Relaxed structures: Ge3Si3N8

Biaxial strain was applied to Ge3Si3N8 in the (001) plane. Positive strain is tensile. The atoms and the rest of the lattice relaxed, so that the only stress is the imposed one.

Ge3Si3N8 (Imm2), +1% biaxial strain in the (001) plane, relaxed in r2SCAN (VASP):
{"group": "Imm2", "cell": {"a": 5.688, "b": 5.713, "c": 7.918}, "sites": [["Ge", "2b", 0, 0.5, 0.2525], ["Ge", "4d", 0, 0.2498, 0.8747], ["N", "4c", 0.2349, 0, 0.89], ["N", "4c", 0.2434, 0.5, 0.8645], ["N", "4d", 0, 0.2242, 0.1213], ["N", "4d", 0, 0.2667, 0.6248], ["Si", "2a", 0, 0, 0.4969], ["Si", "4c", 0.249, 0, 0.125]]}

Ge3Si3N8 (Imm2), +1% biaxial strain in the (001) plane, relaxed in PBEsol (Quantum ESPRESSO):
{"group": "Imm2", "cell": {"a": 5.693, "b": 5.716, "c": 7.933}, "sites": [["Ge", "2b", 0, 0.5, 0.2526], ["Ge", "4d", 0, 0.2499, 0.8748], ["N", "4c", 0.2349, 0, 0.8901], ["N", "4c", 0.2434, 0.5, 0.8642], ["N", "4d", 0, 0.2241, 0.1215], ["N", "4d", 0, 0.267, 0.6245], ["Si", "2a", 0, 0, 0.497], ["Si", "4c", 0.2492, 0, 0.1251]]}

Ge3Si3N8 (Imm2), +2% biaxial strain in the (001) plane, relaxed in r2SCAN (VASP):
{"group": "Imm2", "cell": {"a": 5.745, "b": 5.77, "c": 7.859}, "sites": [["Ge", "2a", 0, 0, 0.2529], ["Ge", "4d", 0, 0.2504, 0.8745], ["N", "4c", 0.2338, 0.5, 0.8893], ["N", "4c", 0.2425, 0, 0.8651], ["N", "4d", 0, 0.2327, 0.624], ["N", "4d", 0, 0.2765, 0.1221], ["Si", "2b", 0, 0.5, 0.4966], ["Si", "4c", 0.2486, 0.5, 0.1253]]}

Ge3Si3N8 (Imm2), +2% biaxial strain in the (001) plane, relaxed in PBEsol (Quantum ESPRESSO):
{"group": "Imm2", "cell": {"a": 5.749, "b": 5.773, "c": 7.872}, "sites": [["Ge", "2a", 0, 0, 0.2529], ["Ge", "4d", 0, 0.2503, 0.8746], ["N", "4c", 0.2338, 0.5, 0.8893], ["N", "4c", 0.2424, 0, 0.865], ["N", "4d", 0, 0.2322, 0.6236], ["N", "4d", 0, 0.2768, 0.1224], ["Si", "2b", 0, 0.5, 0.4967], ["Si", "4c", 0.2489, 0.5, 0.1253]]}

Ge3Si3N8 (Imm2), +3% biaxial strain in the (001) plane, relaxed in r2SCAN (VASP):
{"group": "Imm2", "cell": {"a": 5.801, "b": 5.826, "c": 7.8}, "sites": [["Ge", "2b", 0, 0.5, 0.2532], ["Ge", "4d", 0, 0.2494, 0.8743], ["N", "4c", 0.2329, 0, 0.8886], ["N", "4c", 0.2418, 0.5, 0.8657], ["N", "4d", 0, 0.2228, 0.1228], ["N", "4d", 0, 0.2678, 0.6233], ["Si", "2a", 0, 0, 0.4963], ["Si", "4c", 0.2482, 0, 0.1255]]}

Ge3Si3N8 (Imm2), +3% biaxial strain in the (001) plane, relaxed in PBEsol (Quantum ESPRESSO):
{"group": "Imm2", "cell": {"a": 5.805, "b": 5.829, "c": 7.812}, "sites": [["Ge", "2a", 0, 0, 0.2532], ["Ge", "4d", 0, 0.2505, 0.8744], ["N", "4c", 0.2327, 0.5, 0.8885], ["N", "4c", 0.2415, 0, 0.8658], ["N", "4d", 0, 0.2315, 0.6228], ["N", "4d", 0, 0.2776, 0.1232], ["Si", "2b", 0, 0.5, 0.4964], ["Si", "4c", 0.2485, 0.5, 0.1255]]}

Ge3Si3N8 (Imm2), +3% biaxial strain in the (001) plane, other dimensions held, relaxed in r2SCAN (VASP):
{"group": "Imm2", "cell": {"a": 5.801, "b": 5.826, "c": 7.989}, "sites": [["Ge", "2b", 0, 0.5, 0.2533], ["Ge", "4d", 0, 0.2495, 0.8746], ["N", "4c", 0.2338, 0, 0.8902], ["N", "4c", 0.2427, 0.5, 0.8642], ["N", "4d", 0, 0.2234, 0.1211], ["N", "4d", 0, 0.2673, 0.625], ["Si", "2a", 0, 0, 0.4962], ["Si", "4c", 0.2485, 0, 0.1252]]}

Ge3Si3N8 (Imm2), +3% biaxial strain in the (001) plane, other dimensions held, relaxed in PBEsol (Quantum ESPRESSO):
{"group": "Imm2", "cell": {"a": 5.805, "b": 5.829, "c": 7.991}, "sites": [["Ge", "2b", 0, 0.5, 0.2533], ["Ge", "4d", 0, 0.2496, 0.8746], ["N", "4c", 0.2337, 0, 0.8902], ["N", "4c", 0.2426, 0.5, 0.8641], ["N", "4d", 0, 0.2232, 0.1215], ["N", "4d", 0, 0.2678, 0.6245], ["Si", "2a", 0, 0, 0.4963], ["Si", "4c", 0.2487, 0, 0.1252]]}
